Relaxed structures: TiSnS4

Superlattices of TiSnS4 and TiSnSe4 were built with (0001) interfaces. Each has n planes of S and then n of Se, and n was varied. Each stands free: its atoms and lattice relaxed, so the two kinds of layer share one in-plane lattice. The two pure crystals are given unstrained, in the same structure.

TiSnSe2S2 (P3m1), 2 + 2 superlattice, relaxed in PBE+D3(BJ) (VASP):
{"group": "P3m1", "cell": {"a": 3.605, "c": 11.785}, "sites": [["S", "1a", 0, 0, 0.4853], ["S", "1c", "2/3", "1/3", 0.2476], ["Se", "1a", 0, 0, 0.008], ["Se", "1b", "1/3", "2/3", 0.7546], ["Sn", "1c", "2/3", "1/3", 0.6134], ["Ti", "1b", "1/3", "2/3", 0.141]]}

TiSnSe2S2 (P3m1), 4 + 4 superlattice, relaxed in PBE+D3(BJ) (VASP):
{"group": "P3m1", "cell": {"a": 3.604, "c": 23.541}, "sites": [["S", "1a", 0, 0, 0.0067], ["S", "1a", 0, 0, 0.238], ["S", "1b", "1/3", "2/3", 0.8849], ["S", "1c", "2/3", "1/3", 0.1193], ["Se", "1a", 0, 0, 0.4999], ["Se", "1a", 0, 0, 0.7501], ["Se", "1b", "1/3", "2/3", 0.3728], ["Se", "1c", "2/3", "1/3", 0.6279], ["Sn", "1c", "2/3", "1/3", 0.302], ["Sn", "1c", "2/3", "1/3", 0.8211], ["Ti", "1b", "1/3", "2/3", 0.0632], ["Ti", "1b", "1/3", "2/3", 0.5642]]}
